Computed properties of AuGaSeTe (P-6m2)

AuGaSeTe was derived from InGaSeTe (P-6m2; itself made from InSe by substitution) by replacing In by Au.

Method
We optimised the atoms and lattice with plane-wave PBE+D3(BJ) in VASP, keeping the symmetry.

Computing times, on virtual CPUs of a shared server
Method | k-points | One run
PBE+D3(BJ) (VASP) | 10×10×2 | 2.4 min on 1 CPU
One run is the wall time to compute the 8-atom cell from scratch, at fixed geometry with those k-points, plus any analysis of its bands, orbitals and charges, which differs between methods.

A machine-learned potential finds that this structure, once disturbed, distorts and gains at least 83 meV per atom. The density of states is a broadened average over interpolated bands, and can be 20% or more from the value at the Fermi level itself.

Structure
The crystal is hexagonal, P-6m2 (No. 187), with a = 4.112 Å, c = 15.285 Å. Its sites are Ga 2i (2/3, 1/3, 0.0803); Se 2i (2/3, 1/3, 0.3617); Au 2g (0, 0, 0.4076); Te 2g (0, 0, 0.1622).

Properties
Property | PBE+D3(BJ)
Formation energy (eV/atom) | 0.017
Volume per atom (Å³) | 27.97
Density of states at E_F (states/eV per atom) | 0.39

It has no band gap in PBE+D3(BJ), and the states at the Fermi level are mainly Se p and Au d.